Relaxed structures: Sn2SSe3

The S and Se atoms of Sn2SSe3 were arranged in different patterns on the sites that they share. All patterns used one cell of 12 atoms with 8 of these sites, and the atoms and the lattice relaxed.

Sn2SSe3 (P3m1), relaxed in PBE+D3(BJ) (GPAW):
{"group": "P3m1", "cell": {"a": 3.793, "c": 11.889}, "sites": [["S", "1a", 0, 0, 0.1289], ["Se", "1a", 0, 0, 0.6319], ["Se", "1c", "2/3", "1/3", 0.3621], ["Se", "1c", "2/3", "1/3", 0.8731], ["Sn", "1b", "1/3", "2/3", 0.0073], ["Sn", "1b", "1/3", "2/3", 0.4967]]}

Sn2SSe3 (P-3m1), P-3m1 order with 25% unlike pairs, relaxed in PBE+D3(BJ) (GPAW):
{"group": "P-3m1", "cell": {"a": 3.793, "c": 23.78}, "sites": [["S", "2d", "1/3", "2/3", 0.3114], ["Se", "2d", "1/3", "2/3", 0.06], ["Se", "2d", "1/3", "2/3", 0.5607], ["Se", "2d", "1/3", "2/3", 0.8051], ["Sn", "2c", 0, 0, 0.1275], ["Sn", "2c", 0, 0, 0.3721]]}

Sn2SSe3 (P-3m1), P-3m1 order with 12% unlike pairs, relaxed in PBE+D3(BJ) (GPAW):
{"group": "P-3m1", "cell": {"a": 3.792, "c": 23.77}, "sites": [["S", "2d", "1/3", "2/3", 0.0563], ["Se", "2d", "1/3", "2/3", 0.3048], ["Se", "2d", "1/3", "2/3", 0.5601], ["Se", "2d", "1/3", "2/3", 0.8159], ["Sn", "2c", 0, 0, 0.1169], ["Sn", "2c", 0, 0, 0.3723]]}
